Crystal record: Sb8Se3S (P3m1)

Sb8Se3S was modelled from Bi8Se3S (P3m1; itself made from Bi2Se by substitution) by replacing Bi by Sb.

Method
Structure relaxed by PBE+D3(BJ) in the program VASP.

Computing times, on virtual CPUs of a shared server
Method | k-points | One run
PBE+D3(BJ) (VASP) | 8×8×1 | 1.8 min on 1 CPU
One run is the wall time to compute the 12-atom cell from scratch, at fixed geometry with those k-points, plus any analysis of its bands, orbitals and charges, which differs between methods.

The density of states is a broadened average over interpolated bands, and can be 20% or more from the value at the Fermi level itself. The orbitals' densities at the program's own Fermi level add up to more than the PBE+D3(BJ) density of states. Two such values in three are over 10% too low, and some by half. The formation energy's elemental references include the S8 molecule.

Structure
The crystal is trigonal (P3m1). Its primitive cell in POSCAR format:
Sb8Se3S
1.0
0 2.0468 -3.5452
0 2.0468 3.5452
22.2239 0 0
S Se Sb
1 3 8
Direct
0 0 0.2198
0.6667 0.3333 0.7818
0.3333 0.6667 0.3606
0.3333 0.6667 0.6332
0.6667 0.3333 0.5344
0 0 0.4603
0.6667 0.3333 0.2874
0 0 0.7069
0.6667 0.3333 0.0557
0 0 0.9522
0.3333 0.6667 0.1311
0.3333 0.6667 0.8766

Properties
Property | PBE+D3(BJ)
Formation energy (eV/atom) | −0.121
Volume per atom (Å³) | 26.88
Density of states within 0.4 eV of E_F (states/eV per atom) | 0.44

It has no band gap in PBE+D3(BJ), and the states at the Fermi level are mainly Sb p and Se p.